Relaxed structures: SnPtS2Se2

In SnPtS2Se2, one Se atom in 8 (next to 1 Pt and 2 Sn) was replaced by P, I or Bi. All runs used one cell of 24 atoms, in which the atoms and the lattice relaxed.

SnPtS2Se2 (Pm), relaxed in r2SCAN+D3(BJ) (VASP):
{"group": "Pm", "cell": {"a": 5.675, "b": 3.694, "c": 6.359, "beta": 90.85}, "sites": [["Pt", "1b", 0.9953, 0.5, 0.5], ["S", "1a", 0.771, 0, 0.6437], ["S", "1b", 0.7481, 0.5, 0.1853], ["Se", "1a", 0.24, 0, 0.354], ["Se", "1b", 0.2601, 0.5, 0.8183], ["Sn", "1a", 0.9855, 0, 0.9987]]}

P substituting for Se (next to 1 Pt and 2 Sn) in SnPtS2Se2 (Pm), 1 in 8, relaxed in r2SCAN+D3(BJ) (VASP):
24
Lattice="-5.41 0 -6.398 5.4133 0 -6.4054 5.4117 -7.4194 -0.0037" pbc="T T T"
S 3.935 -5.565 -11.667
Se 1.35 -0.005 -10.552
Se 1.354 -3.715 -10.518
Pt 5.41 -5.565 -9.573
Pt -0.033 -1.861 -9.602
S 4.146 -7.411 -8.67
S 4.146 -3.718 -8.67
P 6.784 -5.565 -7.65
Se 1.444 -5.565 -7.569
Se 1.468 -1.897 -7.595
Sn 5.43 -7.373 -6.431
Sn 10.713 -7.411 -6.405
Sn 5.43 -3.756 -6.431
Sn -0.11 -3.718 -6.397
S 3.998 -5.565 -5.179
S 4.028 -1.885 -5.212
S -1.384 -1.824 -5.208
Se 1.348 -3.705 -4.15
Se 6.764 -7.414 -4.12
Pt 5.363 -5.565 -3.188
Pt -0.035 -1.849 -3.201
S 4.098 -7.412 -2.259
S 4.098 -3.717 -2.259
Se 1.466 -1.813 -1.193

I substituting for Se (next to 1 Pt and 2 Sn) in SnPtS2Se2 (Pm), 1 in 8, relaxed in r2SCAN+D3(BJ) (VASP):
24
Lattice="-5.7245 0 -6.3375 5.8242 0 -6.4172 5.7744 -7.4182 -0.0399" pbc="T T T"
S 4.352 -5.564 -11.642
Se 7.208 -7.399 -10.59
Se 1.422 -3.693 -10.524
Pt 5.844 -5.564 -9.623
Pt 0.049 -1.831 -9.562
S 4.581 -7.384 -8.655
S 4.581 -3.743 -8.655
Se 1.521 -5.564 -7.562
I 7.733 -5.564 -7.468
Se 1.513 -1.858 -7.539
Sn 11.485 -7.387 -6.475
Sn -0.064 -3.741 -6.396
Sn 5.648 -3.597 -6.378
Sn -0.126 -0.113 -6.338
S 4.417 -5.564 -5.273
S -1.444 -1.907 -5.157
S 4.331 -1.802 -5.197
Se 1.384 -3.729 -4.173
Se 1.372 -0.016 -4.147
Pt 5.767 -5.564 -3.255
Pt -0.001 -1.878 -3.185
S 4.5 -3.684 -2.33
S -1.275 -0.025 -2.29
Se 1.463 -1.851 -1.162

I substituting for Se (next to 1 Pt and 2 Sn) in SnPtS2Se2 (Pm), 1 in 8, relaxed in PBE+D3(BJ) (VASP):
24
Lattice="-5.4739 0 -6.3854 5.5389 0 -6.4383 5.5064 -7.4621 -0.0264" pbc="T T T"
S 4.063 -5.597 -11.666
Se 6.922 -7.44 -10.625
Se 1.395 -3.715 -10.581
Pt 5.545 -5.597 -9.664
Pt 0.027 -1.839 -9.615
S 4.286 -7.432 -8.703
S 4.286 -3.761 -8.703
Se 1.511 -5.597 -7.626
Se 1.507 -1.863 -7.588
I 7.394 -5.597 -7.496
Sn 10.947 -7.434 -6.484
Sn -0.066 -3.759 -6.431
Sn 5.347 -3.615 -6.398
Sn -0.159 -0.116 -6.372
S 4.115 -5.597 -5.264
S -1.465 -1.93 -5.17
S 4.041 -1.802 -5.197
Se 1.384 -3.754 -4.186
Se 1.362 -0.016 -4.169
Pt 5.487 -5.597 -3.262
Pt -0.005 -1.892 -3.204
S 4.235 -3.698 -2.337
S -1.271 -0.033 -2.311
Se 1.475 -1.868 -1.176

Bi substituting for Se (next to 1 Pt and 2 Sn) in SnPtS2Se2 (Pm), 1 in 8, relaxed in r2SCAN+D3(BJ) (VASP):
24
Lattice="-5.6515 0 -6.4221 5.7388 0 -6.4948 5.6952 -7.3453 -0.0364" pbc="T T T"
S 4.057 -5.509 -12.093
Se 7.086 -7.294 -10.719
Se 1.43 -3.653 -10.579
Pt 5.723 -5.509 -9.695
Pt 0.037 -1.796 -9.67
S 4.486 -7.286 -8.738
S 4.486 -3.732 -8.738
Bi 7.78 -5.509 -7.74
Se 1.518 -1.834 -7.667
Se 1.486 -5.509 -7.63
Sn 11.288 -7.335 -6.539
Sn -0.102 -3.683 -6.466
Sn 5.663 -7.314 -6.443
Sn 5.663 -3.704 -6.443
S 4.313 -1.847 -5.264
S 4.274 -5.509 -5.22
S -1.382 -1.826 -5.228
Se 1.348 -3.724 -4.224
Se 1.386 -0.02 -4.121
Pt 5.675 -5.509 -3.236
Pt -0.007 -1.877 -3.212
S 4.396 -3.638 -2.337
S -1.299 -0.035 -2.301
Se 1.474 -1.839 -1.208

Bi substituting for Se (next to 1 Pt and 2 Sn) in SnPtS2Se2 (Pm), 1 in 8, relaxed in PBE+D3(BJ) (VASP):
24
Lattice="-5.3629 0 -6.4791 5.4036 0 -6.5155 5.3833 -7.4246 -0.0182" pbc="T T T"
S 3.79 -5.568 -12.062
Se 6.762 -7.38 -10.748
Se 1.374 -3.692 -10.649
Pt 5.381 -5.568 -9.759
Pt -0.006 -1.814 -9.733
S 4.141 -7.365 -8.805
S 4.141 -3.772 -8.805
Se 1.487 -5.568 -7.716
Bi 7.358 -5.568 -7.737
Se 1.487 -1.855 -7.725
Sn 5.288 -7.411 -6.465
Sn 10.695 -7.416 -6.547
Sn -0.071 -3.721 -6.51
Sn 5.288 -3.726 -6.465
S -1.406 -1.87 -5.251
S 3.977 -1.842 -5.269
S 3.909 -5.568 -5.216
Se 1.359 -3.757 -4.232
Se 1.354 -0.02 -4.151
Pt 5.341 -5.568 -3.247
Pt -0.026 -1.899 -3.236
S 4.074 -3.695 -2.327
S -1.309 -0.018 -2.309
Se 1.466 -1.858 -1.228
